Lu3In3Te5Se (Cm)

Lu3In3Te5Se was built from ScInSe2 (R3m) by replacing Sc by Lu, then replacing 83.3% of the Se by Te in an ordered pattern.

Method
The geometry is from HSE06 (VASP, 500 eV cutoff) under symmetry constraints. Values from r2SCAN (VASP) and the machine-learned potential PET-OMAD-S follow a separate relaxation.

Computing times, on virtual CPUs of a shared Intel Xeon server
Method | k-points | One run
HSE06 (VASP) | 2×2×2 | 14 min on 16 CPUs
r2SCAN (VASP) | 5×5×4 | 3.4 min on 16 CPUs
PET-OMAD-S | n/a | under 1 s on 1 CPU
One run is the wall time to compute the 12-atom cell from scratch, at fixed geometry with those k-points, plus any analysis of its bands, orbitals and charges, which differs between methods. Semilocal runs correct the energies, forces and stresses of HSE06 (VASP) for a coarse k-mesh, and a single run's time leaves them out.

Spin-orbit coupling is left out of the properties listed below, though the crystal holds Te. The HSE06 k-mesh is coarse, which can put its gap about 0.1 eV off.

Structure
{"space_group": "Cm (No. 8)", "abc_angstrom": [7.419, 12.828, 8.597], "angles": [90, 106.66, 90], "sites": [["Lu", "2a", 0.9863, 0, 0.9943], ["Lu", "4b", 0.0047, 0.3378, 0.9949], ["Te", "2a", 0.3959, 0, 0.2062], ["Te", "4b", 0.4079, 0.3309, 0.217], ["Te", "4b", 0.0964, 0.1669, 0.7863], ["Se", "2a", 0.6065, 0, 0.8195], ["In", "2a", 0.1759, 0, 0.4978], ["In", "4b", 0.1614, 0.3421, 0.501]]}

Stability
At 0 K, PET-OMAD-S finds no imaginary vibration at the zone centre.

Properties
Property | Method and value
Band gap (eV) | HSE06 gives 0.74, r2SCAN gives 0.49
Formation energy (eV/atom) | HSE06 gives −1.122, r2SCAN gives −1.121, PET-OMAD-S gives −0.811
Volume per atom (Å³) | HSE06 gives 32.66, r2SCAN gives 32.46, PET-OMAD-S gives 30.10
Bulk modulus (GPa) | PET-OMAD-S gives 31

In HSE06 the gap is indirect. PBEsol in the program GPAW disagrees on the band gap, giving 0.02 eV.